Relaxed structures: GaAl3N3P

The amount of Zn in GaAl3N3P was varied, by putting it in place of one Al atom (site 3 of 3) in cells of 32 and 16 atoms. In each cell the atoms and the lattice relaxed.

Zn substituting for Al (site 3 of 3) in GaAl3N3P (P3m1), 8.33% Zn, relaxed in PBE (VASP):
{"group": "P3m1", "cell": {"a": 6.555, "c": 11.047}, "sites": [["Al", "1a", 0, 0, 0.5177], ["Al", "1c", "2/3", "1/3", 0.7402], ["Al", "3d", 0.0044, 0.5022, 0.9568], ["Al", "3d", 0.1664, 0.3328, 0.7419], ["Al", "3d", 0.5001, 0.0003, 0.5179], ["Ga", "1c", "2/3", "1/3", 0.2879], ["Ga", "3d", 0.1667, 0.3335, 0.2903], ["N", "1a", 0, 0, 0.6895], ["N", "1c", "2/3", "1/3", 0.467], ["N", "1c", "2/3", "1/3", 0.9145], ["N", "3d", 0.1672, 0.3344, 0.469], ["N", "3d", 0.1747, 0.3493, 0.9122], ["N", "3d", 0.5009, 0.0017, 0.6897], ["P", "1a", 0, 0, 0.1839], ["P", "3d", 0.0011, 0.5006, 0.1798], ["Zn", "1a", 0, 0, 0.9666]]}

Zn substituting for Al (site 3 of 3) in GaAl3N3P (P3m1), 16.7% Zn, relaxed in PBE (VASP):
16
Lattice="3.2739 0 0 -1.6369 2.8352 0 0 0 22.3434" pbc="T T T"
P 0 1.89 1.96
Ga 1.637 0.945 3.179
N 1.637 0.945 5.113
Al 0 1.89 5.729
N 0 1.89 7.59
Al 1.637 0.945 8.24
N 1.637 0.945 10.105
Zn 0 1.89 10.652
P 0 1.89 13.273
Ga 1.637 0.945 14.538
N 1.637 0.945 16.556
Al 0 1.89 17.042
N 0 1.89 18.97
Al 1.637 0.945 19.475
N 1.637 0.945 21.402
Al 0 1.89 21.904
